VAlO3 (P63/mmc)

This crystal was modelled from VGaO3 (P63/mmc) by replacing Ga by Al.

VASP relaxed the cell in r2SCAN, with PBE PAW potentials (O, Al, V_sv), a 520 eV cutoff, Gaussian smearing of 0.1 eV. That geometry also served for the hybrid HSE06 (VASP). A copy was also relaxed with PBEsol (VASP) and the machine-learned potential MACE-MPA-0.

Computing times, on virtual CPUs of a shared Intel Xeon server
Method | k-points | One run
r2SCAN (VASP) | 11×11×3 | not given
PBEsol (VASP) | 11×11×3 | not given
r2SCAN+rVV10 (VASP) | 11×11×3 | not given
HSE06 (VASP) | 6×6×2 | not given
MACE-MPA-0 | n/a | under 1 s on 1 CPU
PBEsol+DMFT (w2dynamics) | 16×16×4 | 6.7 min on 8 CPUs
One run is the wall time to compute the 10-atom cell from scratch, at fixed geometry with those k-points, plus any analysis of its bands, orbitals and charges, which differs between methods. DMFT's k-points and times are for primitive cells, which can have fewer atoms, and one run covers its bands and all the iterations of its loop.

Optical values are for the mean permittivity over polarisations, from direct transitions, broadened by 0.1 eV or more, and lack excitons, local fields and phonons. They have a k-mesh of their own (16×16×4), which can leave them a few per cent off. The onset of absorption is not the band gap. In tests on known crystals, it was typically 23% too low in PBEsol and 8% too low in r2SCAN. Where d or f shells are partly filled, semilocal DFT can put their empty levels several eV too low, or make an insulator a metal, and the spectrum is then far off. In tests on transparent crystals, the index at 589 nm was typically 11% too high in PBEsol and 6% too high in r2SCAN. In tests on known crystals, the index and extinction at 193 nm were typically 0.1 off, and at times 0.6. A method whose gap is too narrow can find absorption in a crystal that is really transparent at that wavelength. The density of states is a broadened average over interpolated bands, and can be 20% or more from the value at the Fermi level itself. Bulk VAlO3 was computed with parallel spins. At its relaxed geometry under PBEsol, one antiparallel start ends about 25 meV per magnetic atom higher, and no other order was tried.

Property | Method and value
Band gap (eV) | r2SCAN gives 0.46, HSE06 gives 2.89, PBEsol gives 0.00
Formation energy (eV/atom) | r2SCAN gives −2.972, PBEsol gives −2.645
Spin moment per atom (μB) | r2SCAN gives 0.40, HSE06 gives 0.40, PBEsol gives 0.40
Volume per atom (Å³) | r2SCAN gives 9.71, PBEsol gives 9.63, MACE-MPA-0 gives 10.02
Onset of strong absorption (10 per μm), in eV | r2SCAN gives 3.34
Reflectance at 589 nm (%) | r2SCAN gives 10.9, PBEsol gives 15.2
Refractive index at 589 nm | r2SCAN gives 1.99, PBEsol gives 2.27
Extinction coefficient at 193 nm | r2SCAN gives 0.90, PBEsol gives 1.23
Bulk modulus (GPa) | MACE-MPA-0 gives 183
Density of states at E_F (states/eV per atom) | PBEsol gives 0.88

In r2SCAN the valence edge is mainly V d; the conduction edge is mainly V d. Dynamical mean-field theory (PBEsol+DMFT in w2dynamics; U = 5.8 eV and J = 0.64 eV on V d; a static U of 8 eV on O p) describes the paramagnet at 600 K. Such results depend on U and J, and a gap is typically 0.6 eV off. The paramagnet is an insulator, whose states are 87% V d just below the gap and 95% just above. It has a gap of about 1.6 eV and unscreened d moments of up to 2.0 μB.

At 0 K, MACE-MPA-0 finds no imaginary vibration in a supercell of 40 atoms.

Hexagonal, P63/mmc (No. 194), with a = 3.117 Å, c = 11.540 Å
O 2b (0, 0, 1/4), 4f (1/3, 2/3, 0.0858)
V 2a (0, 0, 0)
Al 2c (1/3, 2/3, 1/4)